Monoclinic CdHg3Zn2Se6 from first principles

This crystal was built from Hg2ZnSe3 (P3m1; itself made from HgSe by substitution) by replacing 25% of the Hg by Cd in an ordered pattern.

How was it computed?
Structure relaxed by r2SCAN in a DFT program. Relaxed separately: the hybrid HSE06 and PBEsol.

Computing times, on virtual CPUs of a shared AMD EPYC server
Method | k-points | One run
r2SCAN | 6×6×6 | 4.2 min on 2 CPUs
PBEsol | 6×6×6 | 2.2 min on 2 CPUs
HSE06 | 4×4×4 | 85 s on 6 CPUs
One run is the wall time to compute the 12-atom cell from scratch, at fixed geometry with those k-points, plus any analysis of its bands, orbitals and charges, which differs between methods. Semilocal runs correct the energies, forces and stresses of HSE06 for a coarse k-mesh, and a single run's time leaves them out.

Spin-orbit coupling is left out of the properties listed below, though the crystal holds Hg. The HSE06 k-mesh is coarse, which can put its gap about 0.1 eV off.

Where are the atoms?
The crystal is monoclinic (Cm). Its primitive cell in extended XYZ format, in Å:
12
Lattice="-4.2353 0 0 0 7.3233 0.0038 2.1177 -3.6671 -10.4698" pbc="T T T"
Zn -2.118 -1.238 -6.995
Zn 0 2.449 -6.999
Se 0 4.89 -0.886
Se -2.118 1.215 -0.894
Se -2.118 -1.229 -4.551
Se 0 2.44 -4.555
Se -2.118 3.657 -7.717
Se 0 -0.006 -7.671
Cd -2.118 3.664 -10.374
Hg 0 -0.005 -10.321
Hg 0 4.877 -3.524
Hg -2.118 1.218 -3.542

What does the calculation predict?
Property | r2SCAN | HSE06 | PBEsol
Band gap (eV) | 0.14 | 0.61 | 0.00
Formation energy (eV/atom) | −0.507 | −0.553 | −0.395
Volume per atom (Å³) | 27.06 | 27.23 | 26.48
Bulk modulus (GPa) | n/a | n/a | 54
Harmonic-mean electron mass (m_e) | n/a | 0.056 | n/a
Harmonic-mean hole mass (m_e) | n/a | 0.14 | n/a

The r2SCAN gap is so narrow that the bands may be crossed or inverted.

What is known of its stability?
At 0 K, r2SCAN finds no imaginary vibration at the zone centre.